Relaxed structures: Al4As3P

One point defect at a time was put into Al4As3P: Al vacancy; P vacancy; H interstitial. The perfect cell has 32 atoms. Its lattice was held, and the atoms relaxed.

Al4As3P (P-43m), relaxed in r2SCAN (VASP):
{"group": "P-43m", "cell": {"a": 5.625}, "sites": [["Al", "4e", 0.2458, 0.2458, 0.7542], ["As", "3c", 0, 0.5, 0.5], ["P", "1a", 0, 0, 0]]}

A neutral Al vacancy in Al4As3P (P-43m), 32-atom cell, spin-polarized, relaxed in r2SCAN (VASP):
{"group": "R3m", "cell": {"a": 15.909, "c": 9.742}, "sites": [["Al", "9b", 0.0831, 0.1663, 0.6686], ["Al", "9b", 0.1669, 0.3339, 0.3297], ["Al", "9b", 0.1685, 0.0842, 0.3339], ["Al", "18c", 0.0039, 0.2493, 0.0025], ["As", "9b", 0.0835, 0.167, 0.4169], ["As", "9b", 0.161, 0.0805, 0.0833], ["As", "18c", 0.001, 0.2516, 0.7512], ["P", "3a", 0, 0, 0.7326], ["P", "9b", 0.1671, 0.3343, 0.0841]]}

A neutral Al vacancy in Al4As3P (P-43m), 32-atom cell, spin-polarized, relaxed in PBEsol (VASP) (doubtful):
{"group": "R3m", "cell": {"a": 15.918, "c": 9.748}, "sites": [["Al", "9b", 0.0808, 0.1615, 0.6703], ["Al", "9b", 0.1669, 0.3339, 0.3295], ["Al", "9b", 0.1686, 0.0843, 0.331], ["Al", "18c", 0.0032, 0.2473, 0.003], ["As", "9b", 0.0833, 0.1665, 0.4166], ["As", "9b", 0.1522, 0.0761, 0.0793], ["As", "18c", 0.0019, 0.2516, 0.7508], ["P", "3a", 0, 0, 0.7523], ["P", "9b", 0.167, 0.334, 0.0832]]}

A neutral P vacancy in Al4As3P (P-43m), 32-atom cell, spin-polarized, relaxed in r2SCAN (VASP):
{"group": "I-43m", "cell": {"a": 11.249}, "sites": [["Al", "8c", 0.1157, 0.1157, 0.8843], ["Al", "24g", 0.1232, 0.3763, 0.6237], ["As", "24g", 0.0001, 0.2479, 0.7521], ["P", "6b", 0, 0, 0.5]]}

A neutral P vacancy in Al4As3P (P-43m), 32-atom cell, spin-polarized, relaxed in PBEsol (VASP) (doubtful):
{"group": "I-43m", "cell": {"a": 11.256}, "sites": [["Al", "8c", 0.1123, 0.1123, 0.8877], ["Al", "24g", 0.1233, 0.3761, 0.6239], ["As", "24g", 0.0006, 0.2468, 0.7532], ["P", "6b", 0, 0, 0.5]]}

A neutral H interstitial in Al4As3P (P-43m), 32-atom cell, spin-polarized, relaxed in r2SCAN (VASP):
{"group": "R3m", "cell": {"a": 15.909, "c": 9.742}, "sites": [["Al", "3a", 0, 0, 0.788], ["Al", "9b", 0.084, 0.1681, 0.4062], ["Al", "9b", 0.1674, 0.3349, 0.0749], ["Al", "9b", 0.1714, 0.0857, 0.0851], ["Al", "18c", 0.0035, 0.2521, 0.7489], ["As", "9b", 0.0845, 0.169, 0.1578], ["As", "9b", 0.1717, 0.0858, 0.8365], ["As", "18c", 0.0002, 0.2497, 0.4973], ["H", "3a", 0, 0, 0.6135], ["P", "3a", 0, 0, 0.4453], ["P", "9b", 0.0005, 0.5003, 0.4982]]}

A neutral H interstitial in Al4As3P (P-43m), 32-atom cell, spin-polarized, relaxed in PBEsol (VASP):
{"group": "R3m", "cell": {"a": 15.918, "c": 9.748}, "sites": [["Al", "3a", 0, 0, 0.7975], ["Al", "9b", 0.0844, 0.1689, 0.4065], ["Al", "9b", 0.1672, 0.3343, 0.075], ["Al", "9b", 0.1715, 0.0858, 0.0841], ["Al", "18c", 0.0043, 0.253, 0.7481], ["As", "9b", 0.084, 0.1679, 0.1578], ["As", "9b", 0.1726, 0.0863, 0.8345], ["As", "18c", 0, 0.2499, 0.4968], ["H", "3a", 0, 0, 0.6114], ["P", "3a", 0, 0, 0.4533], ["P", "9b", 0.0005, 0.5002, 0.4984]]}
